Relaxed structures: In3P2As

Films of In3P2As with (100) faces were cut to different thicknesses. Each has the bulk's composition, and bare surfaces. Indices refer to the conventional cell of the ordered crystal (C2). On the cubic axes of the simpler crystal in which P and As aren't told apart, (100) is of the type {110}. The in-plane lattice was held at the bulk's, and all atoms relaxed.

In3P2As (C2), relaxed in PBEsol:
{"group": "C2", "cell": {"a": 13.3, "b": 5.94, "c": 8.416, "beta": 108.46}, "sites": [["As", "4c", 0.1662, 0.2497, 0.8312], ["In", "4c", 0.003, 0.995, 0.2524], ["In", "4c", 0.1634, 0.4978, 0.0864], ["In", "4c", 0.1658, 0.507, 0.5786], ["P", "2a", 0, 0.7506, 0], ["P", "2b", 0, 0.7509, 0.5], ["P", "4c", 0.1666, 0.2498, 0.3356]]}

In3P2As (C2), relaxed in r2SCAN+D3(BJ):
{"group": "C2", "cell": {"a": 13.297, "b": 5.941, "c": 8.413, "beta": 108.45}, "sites": [["As", "4c", 0.1661, 0.2496, 0.8313], ["In", "4c", 0.003, 0.9952, 0.2523], ["In", "4c", 0.1636, 0.498, 0.0863], ["In", "4c", 0.1659, 0.5067, 0.5788], ["P", "2a", 0, 0.7505, 0], ["P", "2b", 0, 0.7508, 0.5], ["P", "4c", 0.1666, 0.2498, 0.3354]]}

The (100) surface of In3P2As (C2), 6.3 Å film, relaxed in HSE06:
12
Lattice="5.9652 0 0 0 8.4462 0 0 0 17.2043" pbc="T T F"
As 4.455 8.443 6.164
P 4.463 4.22 6.367
In 5.773 2.134 6.866
In 5.773 6.306 6.866
P 1.69 2.108 8.602
In 3.198 4.22 8.641
P 1.69 6.332 8.602
In 3.198 8.443 8.563
In 5.773 2.083 10.338
In 5.773 6.357 10.338
P 4.463 8.443 10.837
As 4.455 4.22 11.041

The (100) surface of In3P2As (C2), 6.3 Å film, relaxed in PBEsol:
12
Lattice="5.9397 0 0 0 8.4164 0 0 0 17.2043" pbc="T T F"
As 4.439 8.413 6.145
P 4.421 4.205 6.374
In 5.742 2.13 6.886
In 5.742 6.281 6.886
In 3.203 8.413 8.543
P 1.696 2.101 8.602
P 1.696 6.309 8.602
In 3.203 4.205 8.661
In 5.742 2.073 10.318
In 5.742 6.338 10.318
P 4.421 8.413 10.83
As 4.439 4.205 11.059

The (100) surface of In3P2As (C2), 6.3 Å film, relaxed in r2SCAN:
12
Lattice="5.9685 0 0 0 8.4521 0 0 0 17.2043" pbc="T T F"
As 4.458 8.449 6.158
P 4.46 4.223 6.362
In 5.775 2.136 6.864
In 5.775 6.31 6.864
P 1.694 2.11 8.602
In 3.205 4.223 8.644
P 1.694 6.336 8.602
In 3.205 8.449 8.56
In 5.775 2.084 10.34
In 5.775 6.362 10.34
P 4.46 8.449 10.842
As 4.458 4.223 11.046

The (100) surface of In3P2As (C2), 6.3 Å film, relaxed in r2SCAN+D3(BJ):
12
Lattice="5.9409 0 0 0 8.4133 0 0 0 17.2043" pbc="T T F"
As 4.433 8.41 6.152
P 4.431 4.204 6.361
In 5.752 2.126 6.862
In 5.752 6.281 6.862
P 1.686 2.1 8.602
In 3.196 4.204 8.647
P 1.686 6.307 8.602
In 3.196 8.41 8.557
In 5.752 2.075 10.342
In 5.752 6.333 10.342
P 4.431 8.41 10.843
As 4.433 4.204 11.052

The (100) surface of In3P2As (C2), 12.6 Å film, relaxed in HSE06:
24
Lattice="5.9652 0 0 0 8.4462 0 0 0 23.512" pbc="T T F"
As 4.382 8.444 6.181
P 4.432 4.219 6.306
In 5.655 2.126 6.974
In 5.661 6.313 6.959
In 3.076 0 8.5
In 3.036 4.216 8.456
P 1.597 2.098 8.63
P 1.598 6.341 8.617
P 4.561 0.015 10.64
As 4.55 4.202 10.645
In 0.085 6.368 10.713
In 0.14 2.072 10.759
In 3.123 0.03 12.753
In 3.068 4.181 12.799
P 1.579 2.088 12.872
As 1.567 6.347 12.867
P 4.579 0.004 14.882
P 4.581 4.207 14.894
In 0.093 2.102 15.012
In 0.053 6.332 15.056
In 2.673 8.422 16.537
In 2.679 4.236 16.553
P 1.449 6.33 17.206
As 1.4 2.105 17.331

The (100) surface of In3P2As (C2), 12.6 Å film, relaxed in PBEsol:
24
Lattice="5.9397 0 0 0 8.4164 0 0 0 23.512" pbc="T T F"
As 4.354 8.414 6.19
P 4.405 4.205 6.313
In 5.619 2.117 7.013
In 5.626 6.293 6.997
In 3.071 0.001 8.514
In 3.026 4.201 8.464
P 1.596 2.09 8.646
P 1.6 6.321 8.634
P 4.547 0.015 10.642
As 4.532 4.186 10.644
In 0.088 6.345 10.718
In 0.144 2.066 10.766
In 3.114 0.029 12.746
In 3.058 4.166 12.794
P 1.577 2.08 12.87
As 1.562 6.325 12.868
P 4.566 0.005 14.866
P 4.569 4.191 14.878
In 0.101 2.094 14.998
In 0.056 6.31 15.048
In 2.657 4.219 16.514
In 2.649 8.394 16.499
P 1.435 6.307 17.199
As 1.384 2.098 17.322

The (100) surface of In3P2As (C2), 12.6 Å film, relaxed in r2SCAN:
24
Lattice="5.9685 0 0 0 8.4521 0 0 0 23.512" pbc="T T F"
As 4.381 8.45 6.176
P 4.43 4.222 6.298
In 5.655 2.127 6.971
In 5.661 6.319 6.956
In 3.08 0.001 8.498
In 3.039 4.219 8.454
P 1.599 2.1 8.626
P 1.6 6.346 8.615
P 4.566 0.015 10.639
As 4.554 4.205 10.643
In 0.088 6.371 10.713
In 0.142 2.075 10.759
In 3.126 0.029 12.753
In 3.072 4.185 12.799
P 1.582 2.089 12.873
As 1.57 6.351 12.868
P 4.583 0.004 14.886
P 4.585 4.21 14.897
In 0.096 2.103 15.014
In 0.055 6.337 15.058
In 2.67 8.429 16.541
In 2.677 4.237 16.556
P 1.446 6.334 17.214
As 1.397 2.106 17.336

The (100) surface of In3P2As (C2), 12.6 Å film, relaxed in r2SCAN+D3(BJ):
24
Lattice="5.9409 0 0 0 8.4133 0 0 0 23.512" pbc="T T F"
As 4.354 8.411 6.181
P 4.404 4.203 6.303
In 5.63 2.116 6.982
In 5.636 6.29 6.967
In 3.069 0 8.506
In 3.028 4.2 8.462
P 1.591 2.09 8.639
P 1.593 6.317 8.628
P 4.546 0.015 10.641
As 4.533 4.185 10.645
In 0.088 6.342 10.72
In 0.143 2.065 10.765
In 3.113 0.029 12.747
In 3.059 4.166 12.792
P 1.575 2.079 12.871
As 1.563 6.322 12.867
P 4.561 0.005 14.873
P 4.563 4.19 14.884
In 0.099 2.094 15.006
In 0.057 6.308 15.05
In 2.666 4.217 16.545
In 2.659 8.391 16.53
P 1.434 6.305 17.209
As 1.384 2.097 17.331

The (100) surface of In3P2As (C2), 18.9 Å film, relaxed in HSE06:
36
Lattice="5.9652 0 0 0 8.4462 0 0 0 29.8196" pbc="T T F"
As 4.344 8.441 6.177
P 4.396 4.22 6.297
In 5.631 6.312 6.944
In 5.622 2.125 6.952
In 3.008 4.217 8.454
In 3.049 8.444 8.505
P 1.568 2.097 8.599
P 1.567 6.341 8.602
As 4.512 4.199 10.649
P 4.524 0.015 10.653
In 0.106 2.072 10.716
In 0.043 6.366 10.685
In 3.092 0.03 12.789
P 1.561 2.089 12.816
In 3.046 4.178 12.827
As 1.56 6.342 12.817
In 0.029 2.096 14.874
P 4.539 4.217 14.91
In 0.029 6.338 14.945
P 4.534 8.44 14.91
As 1.56 2.092 17.003
In 3.046 4.256 16.992
P 1.561 6.345 17.004
In 3.092 8.404 17.03
In 0.043 2.068 19.135
In 0.106 6.362 19.104
As 4.512 4.235 19.17
P 4.524 8.419 19.166
P 1.567 2.093 21.217
P 1.568 6.337 21.22
In 3.049 8.436 21.315
In 3.008 4.217 21.365
In 5.631 2.122 22.876
In 5.622 6.309 22.868
P 4.396 4.214 23.523
As 4.344 8.439 23.643

The (100) surface of In3P2As (C2), 18.9 Å film, relaxed in PBEsol:
36
Lattice="5.9397 0 0 0 8.4164 0 0 0 29.8196" pbc="T T F"
As 4.312 8.41 6.2
P 4.368 4.207 6.316
In 5.583 2.117 7.001
In 5.596 6.292 6.994
In 2.998 4.202 8.476
In 3.045 8.415 8.533
P 1.568 2.089 8.624
P 1.568 6.32 8.631
P 4.508 0.017 10.67
In 0.111 2.065 10.731
As 4.493 4.182 10.662
In 0.043 6.343 10.7
In 3.082 0.031 12.796
P 1.557 2.082 12.826
In 3.036 4.162 12.836
As 1.556 6.32 12.825
In 0.029 2.088 14.874
P 4.523 4.202 14.91
In 0.029 6.316 14.946
P 4.515 8.41 14.91
As 1.556 2.085 16.995
In 3.036 4.242 16.984
P 1.557 6.322 16.994
In 3.082 8.374 17.023
In 0.043 2.061 19.12
In 0.111 6.339 19.088
P 4.508 8.387 19.15
As 4.493 4.222 19.157
P 1.568 2.084 21.189
P 1.568 6.316 21.195
In 2.998 4.202 21.343
In 3.045 8.405 21.287
In 5.596 2.112 22.826
In 5.583 6.287 22.819
P 4.368 4.197 23.504
As 4.312 8.41 23.62

The (100) surface of In3P2As (C2), 18.9 Å film, relaxed in r2SCAN:
36
Lattice="5.9685 0 0 0 8.4521 0 0 0 29.8196" pbc="T T F"
As 4.342 8.446 6.17
P 4.394 4.224 6.286
In 5.62 2.126 6.945
In 5.63 6.318 6.938
In 3.011 4.22 8.45
In 3.053 8.451 8.501
P 1.569 2.098 8.593
P 1.568 6.346 8.597
As 4.516 4.202 10.646
P 4.528 0.015 10.651
In 0.107 2.074 10.713
In 0.044 6.369 10.683
In 3.095 0.03 12.787
P 1.563 2.091 12.815
In 3.05 4.182 12.825
As 1.562 6.347 12.816
In 0.031 2.098 14.875
P 4.543 4.22 14.91
In 0.031 6.342 14.945
P 4.537 8.446 14.91
As 1.562 2.093 17.004
In 3.05 4.258 16.994
P 1.563 6.349 17.005
In 3.095 8.41 17.032
In 0.044 2.07 19.137
In 0.107 6.366 19.107
As 4.516 4.238 19.173
P 4.528 8.424 19.169
P 1.568 2.094 21.222
P 1.569 6.341 21.227
In 3.053 8.441 21.319
In 3.011 4.22 21.369
In 5.63 2.122 22.882
In 5.62 6.314 22.874
P 4.394 4.216 23.533
As 4.342 8.446 23.65

The (100) surface of In3P2As (C2), 18.9 Å film, relaxed in r2SCAN+D3(BJ):
36
Lattice="5.9409 0 0 0 8.4133 0 0 0 29.8196" pbc="T T F"
As 4.314 8.407 6.19
P 4.367 4.204 6.306
In 5.595 2.115 6.97
In 5.606 6.289 6.963
In 3 4.2 8.473
In 3.042 8.411 8.524
P 1.562 2.088 8.619
P 1.561 6.317 8.624
P 4.507 0.016 10.668
In 0.108 2.065 10.731
As 4.494 4.182 10.663
In 0.045 6.34 10.702
In 3.082 0.03 12.796
P 1.556 2.081 12.824
In 3.037 4.162 12.834
As 1.556 6.317 12.825
In 0.031 2.088 14.875
P 4.524 4.201 14.91
In 0.031 6.313 14.945
P 4.516 8.407 14.91
As 1.556 2.084 16.994
In 3.037 4.239 16.986
P 1.556 6.32 16.995
In 3.082 8.372 17.024
In 0.045 2.061 19.118
In 0.108 6.336 19.088
As 4.494 4.219 19.157
P 4.507 8.386 19.152
P 1.561 2.084 21.196
P 1.562 6.313 21.201
In 3 4.201 21.346
In 3.042 8.403 21.295
In 5.595 6.286 22.849
In 5.606 2.112 22.857
P 4.367 4.197 23.513
As 4.314 8.407 23.629
